Relaxed structures: Li2TaNbO6

Hydrostatic pressure was applied to Li2TaNbO6. The atoms and the lattice relaxed at each pressure.

Li2TaNbO6 (R3), at 2.5 GPa, relaxed in PBE:
{"group": "R3", "cell": {"a": 5.216, "c": 14.214}, "sites": [["Li", "3a", 0, 0, 0.3556], ["Li", "3a", 0, 0, 0.6397], ["Nb", "3a", 0, 0, 0.1455], ["O", "9b", 0.0166, 0.6389, 0.4227], ["O", "9b", 0.0439, 0.3497, 0.9122], ["Ta", "3a", 0, 0, 0.8544]]}

Li2TaNbO6 (R3), at 5 GPa, relaxed in PBE:
{"group": "R3", "cell": {"a": 5.186, "c": 14.0}, "sites": [["Li", "3a", 0, 0, 0.356], ["Li", "3a", 0, 0, 0.6399], ["Nb", "3a", 0, 0, 0.1449], ["O", "9b", 0.0177, 0.6419, 0.4217], ["O", "9b", 0.0423, 0.3509, 0.9131], ["Ta", "3a", 0, 0, 0.8549]]}

Li2TaNbO6 (R3), at 7.5 GPa, relaxed in PBE:
{"group": "R3", "cell": {"a": 5.16, "c": 13.814}, "sites": [["Li", "3a", 0, 0, 0.3562], ["Li", "3a", 0, 0, 0.64], ["Nb", "3a", 0, 0, 0.1443], ["O", "9b", 0.0188, 0.6445, 0.4209], ["O", "9b", 0.0409, 0.352, 0.9138], ["Ta", "3a", 0, 0, 0.8554]]}

Li2TaNbO6 (R3), at 10 GPa, relaxed in PBE:
{"group": "R3", "cell": {"a": 5.135, "c": 13.656}, "sites": [["Li", "3a", 0, 0, 0.3565], ["Li", "3a", 0, 0, 0.6402], ["Nb", "3a", 0, 0, 0.1438], ["O", "9b", 0.0197, 0.7061, 0.7536], ["O", "9b", 0.0396, 0.3531, 0.9144], ["Ta", "3a", 0, 0, 0.8558]]}
